Relaxed structures: Hf4CN3

In Hf4CN3, every Hf atom was replaced by Cr, Zr or In. Each began in the structure of Hf4CN3, and the atoms and the lattice relaxed within its symmetry.

Cr4CN3 (Pm-3m), spin-polarized, not the ground state, relaxed in SCAN (VASP) (doubtful):
{"group": "Pm-3m", "cell": {"a": 4.181}, "sites": [["C", "1b", 0.5, 0.5, 0.5], ["Cr", "1a", 0, 0, 0], ["Cr", "3c", 0, 0.5, 0.5], ["N", "3d", 0, 0, 0.5]]}

Cr4CN3 (Pm-3m), spin-polarized, not the ground state, relaxed in PBE (SIESTA) (doubtful):
{"group": "Pm-3m", "cell": {"a": 4.139}, "sites": [["C", "1b", 0.5, 0.5, 0.5], ["Cr", "1a", 0, 0, 0], ["Cr", "3c", 0, 0.5, 0.5], ["N", "3d", 0, 0, 0.5]]}

Zr4CN3 (Pm-3m), relaxed in SCAN (VASP):
{"group": "Pm-3m", "cell": {"a": 4.613}, "sites": [["C", "1b", 0.5, 0.5, 0.5], ["N", "3d", 0, 0, 0.5], ["Zr", "1a", 0, 0, 0], ["Zr", "3c", 0, 0.5, 0.5]]}

In4CN3 (Pm-3m), relaxed in PBEsol (VASP):
{"group": "Pm-3m", "cell": {"a": 4.679}, "sites": [["C", "1b", 0.5, 0.5, 0.5], ["In", "1a", 0, 0, 0], ["In", "3c", 0, 0.5, 0.5], ["N", "3d", 0, 0, 0.5]]}

In4CN3 (Pm-3m), relaxed in SCAN (VASP):
{"group": "Pm-3m", "cell": {"a": 4.686}, "sites": [["C", "1b", 0.5, 0.5, 0.5], ["In", "1a", 0, 0, 0], ["In", "3c", 0, 0.5, 0.5], ["N", "3d", 0, 0, 0.5]]}

In4CN3 (Pm-3m), relaxed in PBE (SIESTA):
{"group": "Pm-3m", "cell": {"a": 4.774}, "sites": [["C", "1b", 0.5, 0.5, 0.5], ["In", "1a", 0, 0, 0], ["In", "3c", 0, 0.5, 0.5], ["N", "3d", 0, 0, 0.5]]}

In4CN3 (Pm-3m), held on the lattice of Hf4CN3, relaxed in PBEsol (VASP):
{"group": "Pm-3m", "cell": {"a": 4.519}, "sites": [["C", "1b", 0.5, 0.5, 0.5], ["In", "1a", 0, 0, 0], ["In", "3c", 0, 0.5, 0.5], ["N", "3d", 0, 0, 0.5]]}

In4CN3 (Pm-3m), held on the lattice of Hf4CN3, relaxed in SCAN (VASP):
{"group": "Pm-3m", "cell": {"a": 4.524}, "sites": [["C", "1b", 0.5, 0.5, 0.5], ["In", "1a", 0, 0, 0], ["In", "3c", 0, 0.5, 0.5], ["N", "3d", 0, 0, 0.5]]}

In4CN3 (Pm-3m), held on the lattice of Hf4CN3, relaxed in PBE (SIESTA):
{"group": "Pm-3m", "cell": {"a": 4.577}, "sites": [["C", "1b", 0.5, 0.5, 0.5], ["In", "1a", 0, 0, 0], ["In", "3c", 0, 0.5, 0.5], ["N", "3d", 0, 0, 0.5]]}
